Triclinic CsKC2N10O4 from first principles

CsKC2N10O4 was modelled from RbCN5O2 (Cc) by replacing Rb by K, then replacing 50% of the K by Cs in an ordered pattern.

How was it computed?
HSE06: hybrid DFT (VASP), gave the structure
r2SCAN: meta-GGA DFT (VASP), relaxed for itself
MVS: meta-GGA DFT (VASP), at the HSE06 geometry

Computing times, on virtual CPUs of a shared Intel Xeon server
Method | k-points | One run
HSE06 (VASP) | 3×3×2 | 12 min on 16 CPUs
r2SCAN (VASP) | 5×5×3 | 5.1 min on 8 CPUs
MVS (VASP) | 5×5×3 | 5.3 min on 4 CPUs
DD-RSH-CAM (VASP) | 3×3×2 | 9.5 min on 16 CPUs
One run is the wall time to compute the 18-atom cell from scratch, at fixed geometry with those k-points, plus any analysis of its bands, orbitals and charges, which differs between methods. One run of DD-RSH-CAM (VASP) leaves out the run for its permittivity. Semilocal runs correct the energies, forces and stresses of HSE06 (VASP) for a coarse k-mesh, and a single run's time leaves them out.

The formation energy's elemental references include diamond-cubic C. MVS is the meta-GGA “made very simple”, a forerunner of SCAN. The HSE06 k-mesh is coarse, which can put its gap about 0.05 eV off.

What does the calculation predict?
Method | Band gap (eV) | Formation energy (eV/atom) | Volume per atom (Å³)
HSE06 | 4.40 | −0.126 | 16.47
r2SCAN | 3.13 | −0.174 | 15.35
MVS | 3.31 | n/a | n/a

The hybrid DD-RSH-CAM in the program VASP disagrees on the band gap, giving 6.76 eV. The machine-learned potential SevenNet-l3i5 has no result, as it relaxes the crystal to another structure.

Where are the atoms?
The crystal is triclinic (P1). Its primitive cell in extended XYZ format, in Å:
18
Lattice="-2.8176 6.0501 0.0012 2.5935 5.9511 0.0037 0.0051 -0.6732 -9.132" pbc="T T T"
C -1.283 2.86 -2.182
C 1.182 2.528 -6.418
N -0.068 3.664 -7.625
N -0.055 4.165 -3.227
N -1.119 4.15 -2.448
N 1.005 3.765 -6.86
N -0.505 2.418 -7.627
N 0.385 2.931 -3.414
N 0.28 8.3 -1.342
N -0.558 8.206 -5.563
N -0.376 2.079 -2.759
N 0.272 1.671 -6.861
O 0.213 9.081 -5.2
O -0.543 9.078 -0.876
O 0.275 7.09 -1.128
O -0.461 7.022 -5.251
Cs -2.414 5.343 -9.109
K 2.021 5.689 -4.607